Relaxed structures: In3Al2As5

Biaxial strain was applied to In3Al2As5 in the (0001) plane. Positive strain is tensile. Indices refer to the conventional cell of the ordered crystal (R3m). On the cubic axes of the simpler crystal in which Al and In aren't told apart, (0001) is of the type {111}. The atoms and the rest of the lattice relaxed, so that the only stress is the imposed one.

In3Al2As5 (R3m), -1% biaxial strain in the (0001) plane, relaxed in r2SCAN:
{"group": "R3m", "cell": {"a": 4.152, "c": 51.803}, "sites": [["Al", "3a", 0, 0, 0.5523], ["Al", "3a", 0, 0, 0.9479], ["As", "3a", 0, 0, 0.2045], ["As", "3a", 0, 0, 0.3981], ["As", "3a", 0, 0, 0.5999], ["As", "3a", 0, 0, 0.8011], ["As", "3a", 0, 0, 0.9951], ["In", "3a", 0, 0, 0.1534], ["In", "3a", 0, 0, 0.3474], ["In", "3a", 0, 0, 0.7503]]}

In3Al2As5 (R3m), -1% biaxial strain in the (0001) plane, relaxed in PBEsol:
{"group": "R3m", "cell": {"a": 4.143, "c": 51.643}, "sites": [["Al", "3a", 0, 0, 0.5522], ["Al", "3a", 0, 0, 0.9479], ["As", "3a", 0, 0, 0.2044], ["As", "3a", 0, 0, 0.3981], ["As", "3a", 0, 0, 0.6], ["As", "3a", 0, 0, 0.801], ["As", "3a", 0, 0, 0.9952], ["In", "3a", 0, 0, 0.1533], ["In", "3a", 0, 0, 0.3475], ["In", "3a", 0, 0, 0.7503]]}

In3Al2As5 (R3m), +1% biaxial strain in the (0001) plane, relaxed in r2SCAN:
{"group": "R3m", "cell": {"a": 4.236, "c": 51.245}, "sites": [["Al", "3a", 0, 0, 0.0522], ["Al", "3a", 0, 0, 0.4479], ["As", "3a", 0, 0, 0.0044], ["As", "3a", 0, 0, 0.1987], ["As", "3a", 0, 0, 0.3998], ["As", "3a", 0, 0, 0.6016], ["As", "3a", 0, 0, 0.7953], ["In", "3a", 0, 0, 0.2501], ["In", "3a", 0, 0, 0.6529], ["In", "3a", 0, 0, 0.8471]]}

In3Al2As5 (R3m), +1% biaxial strain in the (0001) plane, relaxed in PBEsol:
{"group": "R3m", "cell": {"a": 4.227, "c": 51.045}, "sites": [["Al", "3a", 0, 0, 0.552], ["Al", "3a", 0, 0, 0.9477], ["As", "3a", 0, 0, 0.2046], ["As", "3a", 0, 0, 0.3985], ["As", "3a", 0, 0, 0.6003], ["As", "3a", 0, 0, 0.8013], ["As", "3a", 0, 0, 0.9957], ["In", "3a", 0, 0, 0.1528], ["In", "3a", 0, 0, 0.3471], ["In", "3a", 0, 0, 0.7499]]}

In3Al2As5 (R3m), +2% biaxial strain in the (0001) plane, relaxed in r2SCAN:
{"group": "R3m", "cell": {"a": 4.278, "c": 50.979}, "sites": [["Al", "3a", 0, 0, 0.552], ["Al", "3a", 0, 0, 0.9478], ["As", "3a", 0, 0, 0.2047], ["As", "3a", 0, 0, 0.3986], ["As", "3a", 0, 0, 0.6004], ["As", "3a", 0, 0, 0.8015], ["As", "3a", 0, 0, 0.9958], ["In", "3a", 0, 0, 0.1527], ["In", "3a", 0, 0, 0.3469], ["In", "3a", 0, 0, 0.7497]]}

In3Al2As5 (R3m), +2% biaxial strain in the (0001) plane, relaxed in PBEsol:
{"group": "R3m", "cell": {"a": 4.269, "c": 50.758}, "sites": [["Al", "3a", 0, 0, 0.5518], ["Al", "3a", 0, 0, 0.9476], ["As", "3a", 0, 0, 0.2047], ["As", "3a", 0, 0, 0.3987], ["As", "3a", 0, 0, 0.6004], ["As", "3a", 0, 0, 0.8015], ["As", "3a", 0, 0, 0.9959], ["In", "3a", 0, 0, 0.1526], ["In", "3a", 0, 0, 0.3469], ["In", "3a", 0, 0, 0.7497]]}

In3Al2As5 (R3m), +2% biaxial strain in the (0001) plane, other dimensions held, relaxed in r2SCAN:
{"group": "R3m", "cell": {"a": 4.278, "c": 51.523}, "sites": [["Al", "3a", 0, 0, 0.5521], ["Al", "3a", 0, 0, 0.9479], ["As", "3a", 0, 0, 0.2046], ["As", "3a", 0, 0, 0.3985], ["As", "3a", 0, 0, 0.6003], ["As", "3a", 0, 0, 0.8013], ["As", "3a", 0, 0, 0.9957], ["In", "3a", 0, 0, 0.1528], ["In", "3a", 0, 0, 0.347], ["In", "3a", 0, 0, 0.7498]]}

In3Al2As5 (R3m), +2% biaxial strain in the (0001) plane, other dimensions held, relaxed in PBEsol:
{"group": "R3m", "cell": {"a": 4.269, "c": 51.344}, "sites": [["Al", "3a", 0, 0, 0.552], ["Al", "3a", 0, 0, 0.9478], ["As", "3a", 0, 0, 0.2046], ["As", "3a", 0, 0, 0.3986], ["As", "3a", 0, 0, 0.6003], ["As", "3a", 0, 0, 0.8014], ["As", "3a", 0, 0, 0.9958], ["In", "3a", 0, 0, 0.1527], ["In", "3a", 0, 0, 0.3471], ["In", "3a", 0, 0, 0.7498]]}
